Relaxed structures: Bi4As4Se8TeS3

In Bi4As4Se8TeS3, every As atom was replaced by P, Sc, Ga or In. Each began in the structure of Bi4As4Se8TeS3, and the atoms and the lattice relaxed within its symmetry.

Bi4Sc4Se8TeS3 (Pm), held on the lattice of Bi4As4Se8TeS3, relaxed in rev-vdW-DF2 (VASP):
{"group": "Pm", "cell": {"a": 6.878, "b": 3.968, "c": 19.016, "beta": 97.4}, "sites": [["Bi", "1a", 0.0537, 0, 0.163], ["Bi", "1a", 0.9536, 0, 0.854], ["Bi", "1b", 0.4312, 0.5, 0.8385], ["Bi", "1b", 0.5547, 0.5, 0.1644], ["S", "1a", 0.2484, 0, 0.7285], ["S", "1a", 0.7569, 0, 0.2661], ["S", "1b", 0.2558, 0.5, 0.2657], ["Sc", "1a", 0.4524, 0, 0.3486], ["Sc", "1a", 0.5315, 0, 0.6397], ["Sc", "1b", 0.0643, 0.5, 0.6433], ["Sc", "1b", 0.952, 0.5, 0.3486], ["Se", "1a", 0.1428, 0, 0.4168], ["Se", "1a", 0.3577, 0, 0.0766], ["Se", "1a", 0.6301, 0, 0.9276], ["Se", "1a", 0.8584, 0, 0.5787], ["Se", "1b", 0.1529, 0.5, 0.9406], ["Se", "1b", 0.356, 0.5, 0.5691], ["Se", "1b", 0.6434, 0.5, 0.4172], ["Se", "1b", 0.8545, 0.5, 0.0754], ["Te", "1b", 0.7497, 0.5, 0.7377]]}
